Relaxed structures: PtAgCu2

In PtAgCu2, one Ag atom in 8 was replaced by Li, Ni or Pd. All runs used one cell of 32 atoms, in which the atoms and the lattice relaxed.

PtAgCu2 (P4/mmm), relaxed in r2SCAN+rVV10:
{"group": "P4/mmm", "cell": {"a": 2.807, "c": 6.933}, "sites": [["Ag", "1b", 0, 0, 0.5], ["Cu", "2h", 0.5, 0.5, 0.242], ["Pt", "1a", 0, 0, 0]]}

PtAgCu2 (P4/mmm), relaxed in HSE06:
{"group": "P4/mmm", "cell": {"a": 2.829, "c": 7.072}, "sites": [["Ag", "1b", 0, 0, 0.5], ["Cu", "2h", 0.5, 0.5, 0.2397], ["Pt", "1a", 0, 0, 0]]}

Li substituting for Ag in PtAgCu2 (P4/mmm), 1 in 8, relaxed in r2SCAN:
{"group": "I4/mmm", "cell": {"a": 7.937, "c": 13.982}, "sites": [["Ag", "2b", 0, 0, 0.5], ["Ag", "4c", 0, 0.5, 0], ["Ag", "8h", 0.2456, 0.2456, 0], ["Cu", "16n", 0, 0.2479, 0.1289], ["Cu", "16n", 0, 0.2503, 0.3712], ["Li", "2a", 0, 0, 0], ["Pt", "4d", 0, 0.5, 0.25], ["Pt", "4e", 0, 0, 0.2496], ["Pt", "8f", 0.25, 0.25, 0.25]]}

Li substituting for Ag in PtAgCu2 (P4/mmm), 1 in 8, relaxed in PBEsol:
{"group": "I4/mmm", "cell": {"a": 7.855, "c": 14.002}, "sites": [["Ag", "2b", 0, 0, 0.5], ["Ag", "4c", 0, 0.5, 0], ["Ag", "8h", 0.2458, 0.2458, 0], ["Cu", "16n", 0, 0.2478, 0.1284], ["Cu", "16n", 0, 0.2505, 0.3719], ["Li", "2a", 0, 0, 0], ["Pt", "4d", 0, 0.5, 0.25], ["Pt", "4e", 0, 0, 0.2499], ["Pt", "8f", 0.25, 0.25, 0.25]]}

Li substituting for Ag in PtAgCu2 (P4/mmm), 1 in 8, relaxed in r2SCAN+rVV10:
{"group": "I4/mmm", "cell": {"a": 7.904, "c": 13.894}, "sites": [["Ag", "2b", 0, 0, 0.5], ["Ag", "4c", 0, 0.5, 0], ["Ag", "8h", 0.2457, 0.2457, 0], ["Cu", "16n", 0, 0.2475, 0.1285], ["Cu", "16n", 0, 0.2504, 0.3717], ["Li", "2a", 0, 0, 0], ["Pt", "4d", 0, 0.5, 0.25], ["Pt", "4e", 0, 0, 0.2499], ["Pt", "8f", 0.25, 0.25, 0.25]]}

Li substituting for Ag in PtAgCu2 (P4/mmm), 1 in 8, relaxed in HSE06:
{"group": "I4/mmm", "cell": {"a": 7.973, "c": 14.148}, "sites": [["Ag", "2b", 0, 0, 0.5], ["Ag", "4c", 0, 0.5, 0], ["Ag", "8h", 0.2458, 0.2458, 0], ["Cu", "16n", 0, 0.248, 0.1298], ["Cu", "16n", 0, 0.2506, 0.3705], ["Li", "2a", 0, 0, 0], ["Pt", "4d", 0, 0.5, 0.25], ["Pt", "4e", 0, 0, 0.25], ["Pt", "8f", 0.25, 0.25, 0.25]]}

Ni substituting for Ag in PtAgCu2 (P4/mmm), 1 in 8, relaxed in r2SCAN:
{"group": "I4/mmm", "cell": {"a": 7.895, "c": 14.034}, "sites": [["Ag", "2b", 0, 0, 0.5], ["Ag", "4c", 0, 0.5, 0], ["Ag", "8h", 0.2453, 0.2453, 0], ["Cu", "16n", 0, 0.241, 0.1273], ["Cu", "16n", 0, 0.2516, 0.3719], ["Ni", "2a", 0, 0, 0], ["Pt", "4d", 0, 0.5, 0.25], ["Pt", "4e", 0, 0, 0.2535], ["Pt", "8f", 0.25, 0.25, 0.25]]}

Ni substituting for Ag in PtAgCu2 (P4/mmm), 1 in 8, relaxed in PBEsol:
{"group": "I4/mmm", "cell": {"a": 7.828, "c": 14.01}, "sites": [["Ag", "2b", 0, 0, 0.5], ["Ag", "4c", 0, 0.5, 0], ["Ag", "8h", 0.2455, 0.2455, 0], ["Cu", "16n", 0, 0.2419, 0.1269], ["Cu", "16n", 0, 0.2514, 0.3725], ["Ni", "2a", 0, 0, 0], ["Pt", "4d", 0, 0.5, 0.25], ["Pt", "4e", 0, 0, 0.2531], ["Pt", "8f", 0.25, 0.25, 0.25]]}

Ni substituting for Ag in PtAgCu2 (P4/mmm), 1 in 8, relaxed in r2SCAN+rVV10:
{"group": "I4/mmm", "cell": {"a": 7.867, "c": 13.93}, "sites": [["Ag", "2b", 0, 0, 0.5], ["Ag", "4c", 0, 0.5, 0], ["Ag", "8h", 0.2455, 0.2455, 0], ["Cu", "16n", 0, 0.2412, 0.1269], ["Cu", "16n", 0, 0.2516, 0.3723], ["Ni", "2a", 0, 0, 0], ["Pt", "4d", 0, 0.5, 0.25], ["Pt", "4e", 0, 0, 0.2534], ["Pt", "8f", 0.25, 0.25, 0.25]]}

Ni substituting for Ag in PtAgCu2 (P4/mmm), 1 in 8, relaxed in HSE06:
{"group": "I4/mmm", "cell": {"a": 7.935, "c": 14.172}, "sites": [["Ag", "2b", 0, 0, 0.5], ["Ag", "4c", 0, 0.5, 0], ["Ag", "8h", 0.2449, 0.2449, 0], ["Cu", "16n", 0, 0.2419, 0.1283], ["Cu", "16n", 0, 0.2515, 0.3711], ["Ni", "2a", 0, 0, 0], ["Pt", "4d", 0, 0.5, 0.25], ["Pt", "4e", 0, 0, 0.2532], ["Pt", "8f", 0.25, 0.25, 0.25]]}

Pd substituting for Ag in PtAgCu2 (P4/mmm), 1 in 8, relaxed in r2SCAN:
{"group": "I4/mmm", "cell": {"a": 7.927, "c": 14.056}, "sites": [["Ag", "2b", 0, 0, 0.5], ["Ag", "4c", 0, 0.5, 0], ["Ag", "8h", 0.2491, 0.2491, 0], ["Cu", "16n", 0, 0.247, 0.1287], ["Cu", "16n", 0, 0.2507, 0.371], ["Pd", "2a", 0, 0, 0], ["Pt", "4d", 0, 0.5, 0.25], ["Pt", "4e", 0, 0, 0.2515], ["Pt", "8f", 0.25, 0.25, 0.25]]}

Pd substituting for Ag in PtAgCu2 (P4/mmm), 1 in 8, relaxed in PBEsol:
{"group": "I4/mmm", "cell": {"a": 7.859, "c": 14.023}, "sites": [["Ag", "2b", 0, 0, 0.5], ["Ag", "4c", 0, 0.5, 0], ["Ag", "8h", 0.2492, 0.2492, 0], ["Cu", "16n", 0, 0.2474, 0.1281], ["Cu", "16n", 0, 0.2505, 0.3715], ["Pd", "2a", 0, 0, 0], ["Pt", "4d", 0, 0.5, 0.25], ["Pt", "4e", 0, 0, 0.2512], ["Pt", "8f", 0.25, 0.25, 0.25]]}

Pd substituting for Ag in PtAgCu2 (P4/mmm), 1 in 8, relaxed in r2SCAN+rVV10:
{"group": "I4/mmm", "cell": {"a": 7.897, "c": 13.959}, "sites": [["Ag", "2b", 0, 0, 0.5], ["Ag", "4c", 0, 0.5, 0], ["Ag", "8h", 0.2492, 0.2492, 0], ["Cu", "16n", 0, 0.2472, 0.1283], ["Cu", "16n", 0, 0.2506, 0.3714], ["Pd", "2a", 0, 0, 0], ["Pt", "4d", 0, 0.5, 0.25], ["Pt", "4e", 0, 0, 0.2514], ["Pt", "8f", 0.25, 0.25, 0.25]]}

Pd substituting for Ag in PtAgCu2 (P4/mmm), 1 in 8, relaxed in HSE06:
{"group": "I4/mmm", "cell": {"a": 7.966, "c": 14.201}, "sites": [["Ag", "2b", 0, 0, 0.5], ["Ag", "4c", 0, 0.5, 0], ["Ag", "8h", 0.2489, 0.2489, 0], ["Cu", "16n", 0, 0.2469, 0.1295], ["Cu", "16n", 0, 0.2507, 0.3702], ["Pd", "2a", 0, 0, 0], ["Pt", "4d", 0, 0.5, 0.25], ["Pt", "4e", 0, 0, 0.2516], ["Pt", "8f", 0.25, 0.25, 0.25]]}
